Relaxed structures: BaTiO3

In BaTiO3, every Ba atom was replaced by Ca, Sr or Pb. Each began in the structure of BaTiO3, and the atoms and the lattice relaxed within its symmetry.

BaTiO3 (Amm2), relaxed in PBEsol (Quantum ESPRESSO):
{"group": "Amm2", "cell": {"a": 3.956, "b": 5.673, "c": 5.695}, "sites": [["Ba", "2a", 0, 0, 0.0081], ["O", "2a", 0, 0, 0.4926], ["O", "4e", 0.5, 0.245, 0.7401], ["Ti", "2b", 0.5, 0, 0.5219]]}

BaTiO3 (Amm2), relaxed in WC (ABINIT):
{"group": "Amm2", "cell": {"a": 3.961, "b": 5.677, "c": 5.698}, "sites": [["Ba", "2a", 0, 0, 0.008], ["O", "2a", 0, 0, 0.4928], ["O", "4e", 0.5, 0.2452, 0.7404], ["Ti", "2b", 0.5, 0, 0.5213]]}

CaTiO3 (Amm2), unstable to distortion according to a learned potential, relaxed in PBEsol (Quantum ESPRESSO):
{"group": "Amm2", "cell": {"a": 3.824, "b": 5.429, "c": 5.552}, "sites": [["Ca", "2a", 0, 0, 0.0501], ["O", "2a", 0, 0, 0.4764], ["O", "4e", 0.5, 0.242, 0.2303], ["Ti", "2b", 0.5, 0, 0.5156]]}

CaTiO3 (Amm2), unstable to distortion according to a learned potential, relaxed in AM05 (SIESTA):
{"group": "Amm2", "cell": {"a": 3.834, "b": 5.445, "c": 5.535}, "sites": [["Ca", "2a", 0, 0, 0.0413], ["O", "2a", 0, 0, 0.4787], ["O", "4e", 0.5, 0.2436, 0.2337], ["Ti", "2b", 0.5, 0, 0.5154]]}

SrTiO3 (Amm2), relaxed in AM05 (SIESTA):
{"group": "Amm2", "cell": {"a": 3.901, "b": 5.522, "c": 5.526}, "sites": [["O", "2a", 0, 0, 0.4962], ["O", "4e", 0.5, 0.2498, 0.2465], ["Sr", "2a", 0, 0, 0.0053], ["Ti", "2b", 0.5, 0, 0.5083]]}

PbTiO3 (Amm2), unstable to distortion according to a learned potential, relaxed in WC (ABINIT):
{"group": "Amm2", "cell": {"a": 3.893, "b": 5.588, "c": 5.68}, "sites": [["O", "2a", 0, 0, 0.4745], ["O", "4e", 0.5, 0.2468, 0.2308], ["Pb", "2a", 0, 0, 0.044], ["Ti", "2b", 0.5, 0, 0.5226]]}

PbTiO3 (Amm2), unstable to distortion according to a learned potential, relaxed in AM05 (SIESTA):
{"group": "Amm2", "cell": {"a": 3.907, "b": 5.598, "c": 5.666}, "sites": [["O", "2a", 0, 0, 0.4789], ["O", "4e", 0.5, 0.2484, 0.2341], ["Pb", "2a", 0, 0, 0.0333], ["Ti", "2b", 0.5, 0, 0.5224]]}

SrTiO3 (Amm2), held on the lattice of BaTiO3, relaxed in PBEsol (Quantum ESPRESSO):
{"group": "Amm2", "cell": {"a": 3.956, "b": 5.674, "c": 5.696}, "sites": [["O", "2a", 0, 0, 0.4846], ["O", "4e", 0.5, 0.2479, 0.735], ["Sr", "2a", 0, 0, 0.0252], ["Ti", "2b", 0.5, 0, 0.523]]}

SrTiO3 (Amm2), held on the lattice of BaTiO3, relaxed in r2SCAN (VASP):
{"group": "Amm2", "cell": {"a": 3.975, "b": 5.704, "c": 5.727}, "sites": [["O", "2a", 0, 0, 0.4865], ["O", "4e", 0.5, 0.2468, 0.7361], ["Sr", "2a", 0, 0, 0.0213], ["Ti", "2b", 0.5, 0, 0.5227]]}

SrTiO3 (Amm2), held on the lattice of BaTiO3, relaxed in AM05 (SIESTA):
{"group": "Amm2", "cell": {"a": 3.96, "b": 5.689, "c": 5.715}, "sites": [["O", "2a", 0, 0, 0.4857], ["O", "4e", 0.5, 0.2469, 0.736], ["Sr", "2a", 0, 0, 0.0209], ["Ti", "2b", 0.5, 0, 0.5241]]}
